Relaxed structures: CaSe

A uniaxial stress strained CaSe along [111]. Positive strain is tensile. The atoms and the rest of the lattice relaxed, so that the only stress is the imposed one.

CaSe (Fm-3m), -1.2% uniaxial strain along [111], relaxed in PBEsol (VASP):
{"group": "R-3m", "cell": {"a": 4.169, "c": 10.055}, "sites": [["Ca", "3a", 0, 0, 0], ["Se", "3b", 0, 0, 0.5]]}

CaSe (Fm-3m), -1.2% uniaxial strain along [111], relaxed in LDA (CP2K):
{"group": "R-3m", "cell": {"a": 4.127, "c": 9.955}, "sites": [["Ca", "3a", 0, 0, 0], ["Se", "3b", 0, 0, 0.5]]}

CaSe (Fm-3m), +1.2% uniaxial strain along [111], relaxed in PBEsol (VASP):
{"group": "R-3m", "cell": {"a": 4.141, "c": 10.299}, "sites": [["Ca", "3a", 0, 0, 0], ["Se", "3b", 0, 0, 0.5]]}

CaSe (Fm-3m), +1.2% uniaxial strain along [111], relaxed in LDA (CP2K):
{"group": "R-3m", "cell": {"a": 4.1, "c": 10.196}, "sites": [["Ca", "3a", 0, 0, 0], ["Se", "3b", 0, 0, 0.5]]}

CaSe (Fm-3m), +2.4% uniaxial strain along [111], relaxed in PBEsol (VASP):
{"group": "R-3m", "cell": {"a": 4.128, "c": 10.421}, "sites": [["Ca", "3a", 0, 0, 0], ["Se", "3b", 0, 0, 0.5]]}

CaSe (Fm-3m), +2.4% uniaxial strain along [111], relaxed in LDA (Quantum ESPRESSO):
{"group": "R-3m", "cell": {"a": 4.068, "c": 10.272}, "sites": [["Ca", "3a", 0, 0, 0], ["Se", "3b", 0, 0, 0.5]]}

CaSe (Fm-3m), +2.4% uniaxial strain along [111], other dimensions held, relaxed in PBEsol (VASP):
{"group": "R-3m", "cell": {"a": 4.155, "c": 10.421}, "sites": [["Ca", "3a", 0, 0, 0], ["Se", "3b", 0, 0, 0.5]]}

CaSe (Fm-3m), +2.4% uniaxial strain along [111], other dimensions held, relaxed in LDA (CP2K):
{"group": "R-3m", "cell": {"a": 4.113, "c": 10.317}, "sites": [["Ca", "3a", 0, 0, 0], ["Se", "3b", 0, 0, 0.5]]}
